Crystal record: Cu3MnSb2 (P4mm)

The starting structure is that of Cu2Sb (P4/nmm), with 1/4 of the Cu replaced by Mn in one ordered arrangement.

The geometry is from PBE (VASP, 500 eV cutoff) under symmetry constraints. Single-point runs followed with r2SCAN (VASP). Values from the machine-learned potential MACE-MPA-0 follow a separate relaxation.

Computing times, on virtual CPUs of a shared server
Method | k-points | One run
PBE (VASP) | 10×10×6 | 1.8 min on 8 CPUs
r2SCAN (VASP) | 10×10×6 | 8.6 min on 8 CPUs
MACE-MPA-0 | n/a | under 1 s on 1 CPU
One run is the wall time to compute the 6-atom cell from scratch, at fixed geometry with those k-points, plus any analysis of its bands, orbitals and charges, which differs between methods.

The density of states is a broadened average over interpolated bands, and can be 20% or more from the value at the Fermi level itself. The formation energy's elemental references include antiferromagnetic fcc Mn. Bulk Cu3MnSb2 was computed with parallel spins. At its relaxed geometry under PBE, one antiparallel start ends about 70 meV per magnetic atom higher, and no other order was tried.

Property | PBE | MACE-MPA-0 | r2SCAN
Formation energy (eV/atom) | 0.055 | 0.050 | n/a
Spin moment per atom (μB) | 0.63 | n/a | 0.69
Volume per atom (Å³) | 17.14 | 17.00 | n/a
Bulk modulus (GPa) | n/a | 70 | n/a
Density of states at E_F (states/eV per atom) | 0.40 | n/a | 0.30

It has no band gap in PBE.

At 0 K, MACE-MPA-0 finds no imaginary vibration in a supercell of 48 atoms. In PBE it is unstable against its elements.

The crystal is tetragonal (P4mm). Its primitive cell in fractional coordinates:
a, b, c = 4.038, 4.038, 6.309 Å; α, β, γ = 90°, 90°, 90°
Mn 0 0 0.7268
Cu 0 0.5 0.0071
Cu 0.5 0 0.0071
Cu 0.5 0.5 0.2676
Sb 0.5 0.5 0.6998
Sb 0 0 0.2915